Relaxed structures: MgHgZnS3

One point defect at a time was put into MgHgZnS3: Zn vacancy (site 2 of 2); Mg interstitial; Zn interstitial. The perfect cell has 48 atoms. Its lattice was held, and the atoms relaxed.

MgHgZnS3 (P3m1), relaxed in r2SCAN:
{"group": "P3m1", "cell": {"a": 3.987, "c": 19.746}, "sites": [["Hg", "1a", 0, 0, 0.8338], ["Hg", "1b", "1/3", "2/3", 0.4879], ["Mg", "1b", "1/3", "2/3", 0.0117], ["Mg", "1c", "2/3", "1/3", 0.6656], ["S", "1a", 0, 0, 0.0529], ["S", "1a", 0, 0, 0.7058], ["S", "1b", "1/3", "2/3", 0.3597], ["S", "1b", "1/3", "2/3", 0.888], ["S", "1c", "2/3", "1/3", 0.2067], ["S", "1c", "2/3", "1/3", 0.5421], ["Zn", "1a", 0, 0, 0.171], ["Zn", "1c", "2/3", "1/3", 0.3249]]}

MgHgZnS3 (P3m1), relaxed in r2SCAN+D3(BJ):
{"group": "P3m1", "cell": {"a": 3.964, "c": 19.663}, "sites": [["Hg", "1a", 0, 0, 0.5125], ["Hg", "1b", "1/3", "2/3", 0.1664], ["Mg", "1a", 0, 0, 0.9882], ["Mg", "1c", "2/3", "1/3", 0.3345], ["S", "1a", 0, 0, 0.1117], ["S", "1a", 0, 0, 0.6404], ["S", "1b", "1/3", "2/3", 0.2942], ["S", "1b", "1/3", "2/3", 0.9469], ["S", "1c", "2/3", "1/3", 0.4578], ["S", "1c", "2/3", "1/3", 0.7933], ["Zn", "1b", "1/3", "2/3", 0.8289], ["Zn", "1c", "2/3", "1/3", 0.6752]]}

A neutral Zn vacancy (site 2 of 2) in MgHgZnS3 (P3m1), 48-atom cell, spin-polarized, relaxed in r2SCAN:
{"group": "P3m1", "cell": {"a": 7.974, "c": 19.746}, "sites": [["Hg", "1b", "1/3", "2/3", 0.1658], ["Hg", "1c", "2/3", "1/3", 0.5135], ["Hg", "3d", 0.1653, 0.3306, 0.5179], ["Hg", "3d", 0.3339, 0.1669, 0.1659], ["Mg", "1a", 0, 0, 0.3344], ["Mg", "1c", "2/3", "1/3", 0.9856], ["Mg", "3d", 0.0003, 0.5001, 0.3352], ["Mg", "3d", 0.1666, 0.3332, 0.9866], ["S", "1a", 0, 0, 0.4587], ["S", "1a", 0, 0, 0.7925], ["S", "1b", "1/3", "2/3", 0.2938], ["S", "1b", "1/3", "2/3", 0.9467], ["S", "1c", "2/3", "1/3", 0.1108], ["S", "1c", "2/3", "1/3", 0.6408], ["S", "3d", 0.0024, 0.5012, 0.4587], ["S", "3d", 0.1666, 0.3331, 0.1115], ["S", "3d", 0.1722, 0.3443, 0.6415], ["S", "3d", 0.3326, 0.1663, 0.9461], ["S", "3d", 0.3336, 0.1668, 0.2939], ["S", "3d", 0.5003, 0.0007, 0.7934], ["Zn", "1b", "1/3", "2/3", 0.8276], ["Zn", "3d", 0.0043, 0.5021, 0.6747], ["Zn", "3d", 0.3289, 0.1645, 0.8263]]}

A neutral Zn vacancy (site 2 of 2) in MgHgZnS3 (P3m1), 48-atom cell, spin-polarized, relaxed in PBEsol:
{"group": "P3m1", "cell": {"a": 7.936, "c": 19.605}, "sites": [["Hg", "1b", "1/3", "2/3", 0.1656], ["Hg", "1c", "2/3", "1/3", 0.5142], ["Hg", "3d", 0.1658, 0.3316, 0.5181], ["Hg", "3d", 0.3339, 0.1669, 0.1657], ["Mg", "1a", 0, 0, 0.3351], ["Mg", "1c", "2/3", "1/3", 0.9852], ["Mg", "3d", 0.0002, 0.5001, 0.3356], ["Mg", "3d", 0.1665, 0.333, 0.9863], ["S", "1a", 0, 0, 0.4603], ["S", "1a", 0, 0, 0.7899], ["S", "1b", "1/3", "2/3", 0.2934], ["S", "1b", "1/3", "2/3", 0.9462], ["S", "1c", "2/3", "1/3", 0.1117], ["S", "1c", "2/3", "1/3", 0.6412], ["S", "3d", 0.0021, 0.501, 0.4601], ["S", "3d", 0.1666, 0.3332, 0.1125], ["S", "3d", 0.1708, 0.3415, 0.6418], ["S", "3d", 0.3326, 0.1663, 0.9454], ["S", "3d", 0.3336, 0.1668, 0.2935], ["S", "3d", 0.5004, 0.0008, 0.7932], ["Zn", "1b", "1/3", "2/3", 0.8267], ["Zn", "3d", 0.006, 0.503, 0.6743], ["Zn", "3d", 0.3261, 0.1631, 0.8254]]}

A neutral Zn vacancy (site 2 of 2) in MgHgZnS3 (P3m1), 48-atom cell, spin-polarized, relaxed in r2SCAN+D3(BJ):
{"group": "P3m1", "cell": {"a": 7.927, "c": 19.663}, "sites": [["Hg", "1a", 0, 0, 0.5136], ["Hg", "1c", "2/3", "1/3", 0.1659], ["Hg", "3d", 0.0035, 0.5018, 0.5189], ["Hg", "3d", 0.1662, 0.3324, 0.1661], ["Mg", "1a", 0, 0, 0.9849], ["Mg", "1b", "1/3", "2/3", 0.3344], ["Mg", "3d", 0.0002, 0.5001, 0.9864], ["Mg", "3d", 0.3338, 0.1669, 0.3355], ["S", "1a", 0, 0, 0.1101], ["S", "1a", 0, 0, 0.6409], ["S", "1b", "1/3", "2/3", 0.4585], ["S", "1b", "1/3", "2/3", 0.7909], ["S", "1c", "2/3", "1/3", 0.2937], ["S", "1c", "2/3", "1/3", 0.9467], ["S", "3d", 0.0004, 0.5002, 0.1112], ["S", "3d", 0.1664, 0.3328, 0.294], ["S", "3d", 0.1672, 0.3344, 0.9456], ["S", "3d", 0.3327, 0.1664, 0.7933], ["S", "3d", 0.3366, 0.1683, 0.459], ["S", "3d", 0.5034, 0.0068, 0.6425], ["Zn", "1c", "2/3", "1/3", 0.8275], ["Zn", "3d", 0.1692, 0.3383, 0.8258], ["Zn", "3d", 0.3381, 0.1691, 0.6746]]}

A neutral Mg interstitial in MgHgZnS3 (P3m1), 48-atom cell, relaxed in r2SCAN:
49
Lattice="7.9736 0 0 -3.9868 6.9054 0 0 0 19.746" pbc="T T T"
S 2.13 3.532 2.145
S 5.918 3.553 2.159
S 4.043 6.801 2.159
S 4.026 0.022 2.282
Hg 0.029 2.318 2.78
Hg 4.023 2.332 3.334
Hg 2.038 5.771 3.334
Hg -1.946 5.782 3.386
S 0.054 2.333 5.279
S 4.029 2.341 5.857
S -1.939 5.786 5.905
S 2.049 5.771 5.857
Mg 1.972 1.233 6.543
Mg 6.088 1.213 6.481
Mg 0.06 4.544 6.543
Mg 4.037 4.632 6.672
Hg 0 2.302 8.158
S 3.952 4.584 9.128
S 5.804 1.049 9.182
S 2.186 1.17 9.262
S 0.113 4.76 9.262
Mg 2.045 3.483 10.15
Hg -2 3.468 10.178
Hg -3.977 6.892 10.178
Hg -0.01 6.899 10.601
S 2.045 3.482 12.625
S 0.049 0.032 12.717
S -1.941 3.479 12.717
S 4.035 0.028 13.027
Zn 1.999 1.229 13.435
Zn 6.073 1.205 13.448
Zn 0.07 4.569 13.435
Zn 4.02 4.623 13.392
S 2.014 1.197 15.748
S 0.05 4.598 15.748
S 4.029 4.628 15.71
S 6.049 1.19 15.76
Zn 4.032 2.321 16.406
Zn -1.94 5.785 16.39
Zn 2.032 5.784 16.406
Zn 0.045 2.328 16.483
S 4.033 2.305 18.716
S -1.929 5.792 18.702
S 2.02 5.793 18.716
S 0.042 2.326 18.791
Mg -1.979 3.501 19.499
Mg 2.068 3.496 19.49
Mg -3.938 6.894 19.499
Mg 4.029 0.024 19.581

A neutral Mg interstitial in MgHgZnS3 (P3m1), 48-atom cell, relaxed in PBEsol:
49
Lattice="7.9357 0 0 -3.9679 6.8725 0 0 0 19.6048" pbc="T T T"
S 2.115 3.512 2.152
S 5.893 3.536 2.166
S 4.025 6.772 2.166
S 4.01 0.025 2.284
Hg 0.027 2.306 2.78
Hg 4.004 2.321 3.308
Hg 2.028 5.743 3.308
Hg -1.931 5.758 3.356
S 0.055 2.323 5.267
S 4.011 2.332 5.805
S 2.041 5.744 5.805
S -1.926 5.761 5.849
Mg 6.055 1.205 6.447
Mg 1.97 1.224 6.509
Mg 0.062 4.53 6.509
Mg 4.022 4.613 6.623
Hg 0.005 2.294 8.13
S 5.768 1.039 9.12
S 3.939 4.565 9.073
S 2.188 1.148 9.19
S 0.104 4.757 9.19
Hg -1.981 3.452 10.085
Mg 2.027 3.461 10.076
Hg -3.953 6.867 10.085
Hg -0.007 6.869 10.544
S 2.03 3.463 12.544
S 0.046 0.031 12.608
S -1.934 3.461 12.608
S 4.013 0.026 12.954
Zn 1.981 1.22 13.33
Zn 6.048 1.201 13.337
Zn 0.063 4.542 13.33
Zn 4.002 4.601 13.28
S 2.001 1.189 15.634
S 6.02 1.185 15.64
S 0.047 4.575 15.634
S 4.01 4.606 15.589
Zn 4.011 2.31 16.272
Zn -1.934 5.756 16.261
Zn 2.022 5.755 16.272
Zn 0.042 2.315 16.359
S 4.014 2.293 18.572
S -1.919 5.764 18.562
S 2.009 5.766 18.572
S 0.041 2.315 18.656
Mg 4.01 0.024 19.445
Mg -1.971 3.484 19.365
Mg 2.058 3.479 19.354
Mg -3.92 6.86 19.365

A neutral Mg interstitial in MgHgZnS3 (P3m1), 48-atom cell, relaxed in r2SCAN+D3(BJ):
49
Lattice="7.927 0 0 -3.9635 6.865 0 0 0 19.6629" pbc="T T T"
S 2.123 3.514 2.134
S 5.876 3.54 2.149
S 4.022 6.751 2.149
S 4.001 0.022 2.271
Hg 0.025 2.303 2.743
Hg 3.998 2.316 3.333
Hg 2.023 5.737 3.333
Hg -1.931 5.75 3.393
S 0.057 2.321 5.242
S 4.006 2.328 5.84
S 2.037 5.738 5.84
S -1.924 5.754 5.894
Mg 6.06 1.21 6.448
Mg 1.956 1.231 6.517
Mg 0.062 4.51 6.517
Mg 4.015 4.606 6.647
Hg -0.002 2.287 8.125
S 5.758 1.036 9.133
S 3.925 4.554 9.086
S 2.178 1.158 9.217
S 0.11 4.74 9.217
Hg 5.936 3.444 10.134
Mg 2.028 3.459 10.103
Hg 3.969 6.851 10.134
Hg -0.014 6.857 10.576
S 2.034 3.463 12.564
S 0.05 0.033 12.66
S -1.928 3.46 12.66
S 4.014 0.029 12.989
Zn 3.998 4.596 13.331
Zn 1.985 1.226 13.377
Zn 6.043 1.201 13.391
Zn 0.072 4.539 13.377
S 4.005 4.601 15.64
S 2.001 1.192 15.681
S 6.016 1.185 15.694
S 0.051 4.57 15.681
Zn 4.009 2.308 16.333
Zn -1.928 5.752 16.315
Zn 2.021 5.75 16.333
Zn 0.045 2.314 16.418
S 4.011 2.291 18.635
S -1.916 5.759 18.619
S 2.007 5.761 18.635
S 0.042 2.313 18.717
Mg -1.969 3.482 19.418
Mg 2.058 3.476 19.407
Mg -3.914 6.851 19.418
Mg 4.005 0.024 19.501

A neutral Zn interstitial in MgHgZnS3 (P3m1), 48-atom cell, relaxed in r2SCAN:
49
Lattice="7.9736 0 0 -3.9868 6.9054 0 0 0 19.746" pbc="T T T"
S 5.988 3.379 2.137
S 4.169 0.249 2.245
S -3.888 6.834 2.194
S 2.088 3.609 2.26
Hg -1.711 5.713 2.94
Hg 0.106 2.285 3.018
Hg 2.061 5.903 3.43
Hg 4.016 2.527 3.52
S -1.673 5.613 5.474
S 0.161 2.199 5.587
S 2.176 5.78 5.933
S 4.123 2.487 5.998
Mg 2.165 1.036 6.252
Mg 0.205 4.426 6.45
Mg 6.146 1.23 6.56
Mg 4.336 4.93 6.858
S -2.388 6.792 8.292
S 5.939 1.184 9.029
S -0.087 3.996 9.008
Hg 0.184 6.435 8.99
S 3.492 4.562 9.236
Hg 0.048 0.107 10.236
Hg 5.529 3.532 10.197
Zn 1.732 3.669 10.358
Hg 2.873 1.447 10.66
S -0.092 0.178 12.707
S 5.832 3.578 12.708
S 1.805 3.691 12.718
S 3.9 0.093 12.801
Zn 1.927 1.314 13.448
Zn 5.833 1.269 13.409
Zn 3.849 4.765 13.384
Zn -0.169 4.764 13.451
S 1.905 1.302 15.749
S 5.916 1.289 15.735
S 3.903 4.754 15.709
S -0.106 4.72 15.767
Zn 3.915 2.444 16.396
Zn -2.073 5.899 16.435
Zn 1.898 5.885 16.41
Zn -0.078 2.434 16.456
S 3.936 2.428 18.709
S 1.946 5.868 18.73
S -0.014 2.41 18.774
S -2.011 5.885 18.757
Mg -0.046 0.095 19.535
Mg -2.035 3.557 19.477
Mg 3.98 0.147 19.559
Mg 1.979 3.583 19.568

A neutral Zn interstitial in MgHgZnS3 (P3m1), 48-atom cell, relaxed in PBEsol:
49
Lattice="7.9357 0 0 -3.9679 6.8725 0 0 0 19.6048" pbc="T T T"
S 5.98 3.345 2.142
S -3.856 6.785 2.196
S 4.168 0.24 2.255
S 2.099 3.585 2.269
Hg -1.691 5.672 2.916
Hg 0.13 2.257 2.997
Hg 2.066 5.859 3.413
Hg 4.016 2.492 3.497
S -1.665 5.606 5.431
S 0.168 2.198 5.542
S 2.168 5.76 5.896
S 4.116 2.501 5.961
Mg 2.172 1.051 6.217
Mg 0.2 4.418 6.419
Mg 6.124 1.235 6.523
Mg 4.321 4.911 6.811
S -2.359 6.735 8.245
Hg 0.174 6.405 8.913
S 5.931 1.16 8.991
S -0.109 3.968 8.955
S 3.468 4.565 9.184
Hg 5.481 3.468 10.1
Hg 0.062 0.094 10.177
Zn 1.712 3.642 10.276
Hg 2.861 1.431 10.585
S -0.096 0.183 12.627
S 5.793 3.565 12.6
S 1.791 3.669 12.623
S 3.873 0.101 12.694
Zn 1.911 1.317 13.342
Zn 5.799 1.276 13.301
Zn -0.182 4.739 13.333
Zn 3.826 4.743 13.277
S 1.891 1.3 15.634
S 5.881 1.287 15.616
S -0.113 4.704 15.64
S 3.878 4.734 15.592
Zn -0.084 2.429 16.324
Zn 3.891 2.437 16.268
Zn -2.07 5.875 16.303
Zn 1.881 5.86 16.276
S -0.02 2.406 18.632
S 3.911 2.42 18.57
S 1.926 5.842 18.585
S -2.009 5.866 18.614
Mg -2.032 3.548 19.342
Mg -0.058 0.1 19.398
Mg 3.953 0.15 19.429
Mg 1.964 3.57 19.437

A neutral Zn interstitial in MgHgZnS3 (P3m1), 48-atom cell, relaxed in r2SCAN+D3(BJ):
49
Lattice="7.927 0 0 -3.9635 6.865 0 0 0 19.6629" pbc="T T T"
S 5.965 3.295 2.13
S 4.116 0.306 2.243
S -3.852 6.729 2.187
S 2.052 3.639 2.257
Hg -1.632 5.608 2.894
Hg 0.16 2.202 2.989
Hg 2.01 5.944 3.44
Hg 3.96 2.599 3.539
S -1.675 5.579 5.43
S 0.16 2.178 5.56
S 2.149 5.749 5.926
S 4.094 2.486 6
Mg 2.154 1.024 6.237
Mg 0.182 4.396 6.418
Mg 6.109 1.231 6.545
Mg 4.312 4.91 6.836
S -2.344 6.722 8.263
S 5.9 1.21 9.006
S -0.112 3.938 8.969
Hg 0.282 6.333 8.982
S 3.426 4.561 9.189
Hg 0.064 0.142 10.18
Hg 5.454 3.57 10.171
Zn 1.707 3.614 10.321
Hg 2.885 1.422 10.569
S -0.087 0.178 12.646
S 3.882 0.083 12.72
S 5.799 3.558 12.658
S 1.796 3.658 12.666
Zn 5.803 1.255 13.341
Zn 3.824 4.74 13.324
Zn 1.925 1.303 13.378
Zn -0.166 4.731 13.393
S 3.877 4.731 15.641
S 1.897 1.292 15.674
S 5.88 1.283 15.66
S -0.107 4.693 15.699
Zn 3.89 2.433 16.32
Zn 1.883 5.855 16.338
Zn -0.075 2.417 16.382
Zn -2.063 5.866 16.365
S 3.908 2.421 18.626
S 1.927 5.841 18.65
S -0.014 2.397 18.694
S -2.001 5.854 18.679
Mg -2.027 3.538 19.399
Mg -0.052 0.095 19.46
Mg 3.951 0.155 19.483
Mg 1.965 3.569 19.49
